Relaxed structures: CaMg2S3

In CaMg2S3, every S atom was replaced by Se or Te. Each began in the structure of CaMg2S3, and the atoms and the lattice relaxed within its symmetry.

CaMg2S3 (P-3m1), relaxed in PBEsol+D3 (SIESTA):
{"group": "P-3m1", "cell": {"a": 3.77, "c": 9.221}, "sites": [["Ca", "1a", 0, 0, 0], ["Mg", "2d", "1/3", "2/3", 0.3398], ["S", "1b", 0, 0, 0.5], ["S", "2d", "1/3", "2/3", 0.8169]]}

CaMg2Se3 (P-3m1), relaxed in r2SCAN (VASP):
{"group": "P-3m1", "cell": {"a": 3.975, "c": 9.757}, "sites": [["Ca", "1a", 0, 0, 0], ["Mg", "2d", "1/3", "2/3", 0.3402], ["Se", "1b", 0, 0, 0.5], ["Se", "2d", "1/3", "2/3", 0.8152]]}

CaMg2Se3 (P-3m1), relaxed in PBEsol+D3 (SIESTA):
{"group": "P-3m1", "cell": {"a": 3.955, "c": 9.676}, "sites": [["Ca", "1a", 0, 0, 0], ["Mg", "2d", "1/3", "2/3", 0.3388], ["Se", "1b", 0, 0, 0.5], ["Se", "2d", "1/3", "2/3", 0.8185]]}

CaMg2Te3 (P-3m1), relaxed in r2SCAN (VASP):
{"group": "P-3m1", "cell": {"a": 4.303, "c": 10.587}, "sites": [["Ca", "1a", 0, 0, 0], ["Mg", "2d", "1/3", "2/3", 0.3392], ["Te", "1b", 0, 0, 0.5], ["Te", "2d", "1/3", "2/3", 0.816]]}

CaMg2Te3 (P-3m1), relaxed in PBEsol (Quantum ESPRESSO):
{"group": "P-3m1", "cell": {"a": 4.262, "c": 10.476}, "sites": [["Ca", "1a", 0, 0, 0], ["Mg", "2d", "1/3", "2/3", 0.3387], ["Te", "1b", 0, 0, 0.5], ["Te", "2d", "1/3", "2/3", 0.8172]]}

CaMg2Te3 (P-3m1), relaxed in PBEsol+D3 (SIESTA):
{"group": "P-3m1", "cell": {"a": 4.262, "c": 10.447}, "sites": [["Ca", "1a", 0, 0, 0], ["Mg", "2d", "1/3", "2/3", 0.3384], ["Te", "1b", 0, 0, 0.5], ["Te", "2d", "1/3", "2/3", 0.819]]}

CaMg2Se3 (P-3m1), held on the lattice of CaMg2S3, relaxed in r2SCAN (VASP):
{"group": "P-3m1", "cell": {"a": 3.792, "c": 9.306}, "sites": [["Ca", "1a", 0, 0, 0], ["Mg", "2d", "1/3", "2/3", 0.3406], ["Se", "1b", 0, 0, 0.5], ["Se", "2d", "1/3", "2/3", 0.8145]]}

CaMg2Se3 (P-3m1), held on the lattice of CaMg2S3, relaxed in PBEsol (Quantum ESPRESSO):
{"group": "P-3m1", "cell": {"a": 3.772, "c": 9.236}, "sites": [["Ca", "1a", 0, 0, 0], ["Mg", "2d", "1/3", "2/3", 0.3398], ["Se", "1b", 0, 0, 0.5], ["Se", "2d", "1/3", "2/3", 0.8161]]}

CaMg2Se3 (P-3m1), held on the lattice of CaMg2S3, relaxed in PBEsol+D3 (SIESTA):
{"group": "P-3m1", "cell": {"a": 3.77, "c": 9.221}, "sites": [["Ca", "1a", 0, 0, 0], ["Mg", "2d", "1/3", "2/3", 0.3392], ["Se", "1b", 0, 0, 0.5], ["Se", "2d", "1/3", "2/3", 0.8176]]}
